Au3AgSn4 (R3)

The starting structure is that of AuSn (P2_13), with 1/4 of the Au replaced by Ag in one ordered arrangement.

How was it computed?
PBE: plane-wave DFT (VASP), gave the structure
PET-OMAD-S: machine-learned potential, relaxed for itself

Computing times, on virtual CPUs of a shared server
Method | k-points | One run
PBE (VASP) | 6×6×6 | 2.6 min on 1 CPU
r2SCAN (VASP) | 6×6×6 | 3.3 min on 2 CPUs
PET-OMAD-S | n/a | under 1 s on 1 CPU
One run is the wall time to compute the 8-atom cell from scratch, at fixed geometry with those k-points, plus any analysis of its bands, orbitals and charges, which differs between methods.

A machine-learned potential finds that this structure, once disturbed, distorts and gains at least 10 meV per atom. The density of states is a broadened average over interpolated bands, and can be 20% or more from the value at the Fermi level itself. The k-mesh alone can make changes of about 3% in the density of states, so its trend here is hardly resolved.

Where are the atoms?
data_Au3AgSn4
_symmetry_space_group_name_H-M 'R3'
_symmetry_Int_Tables_number 146
_cell_length_a 8.754
_cell_length_b 8.754
_cell_length_c 8.282
_cell_angle_alpha 90
_cell_angle_beta 90
_cell_angle_gamma 120
loop_
_atom_site_label
_atom_site_fract_x
_atom_site_fract_y
_atom_site_fract_z
Ag1 0 0 0.1549
Sn1 0.1651 0.3883 0.0747
Sn2 0 0 0.7715
Au1 0.5306 0.0027 0.2831

What does the calculation predict?
Formation energy (eV/atom): PBE gives −0.099, PET-OMAD-S gives −0.124
Volume per atom (Å³): PBE gives 22.90, PET-OMAD-S gives 21.11
Bulk modulus (GPa): PET-OMAD-S gives 81
Density of states at E_F (states/eV per atom): PBE gives 0.46

It has no band gap in PBE.

What is known of its stability?
At 0 K, PET-OMAD-S finds no imaginary vibration in a supercell of 64 atoms.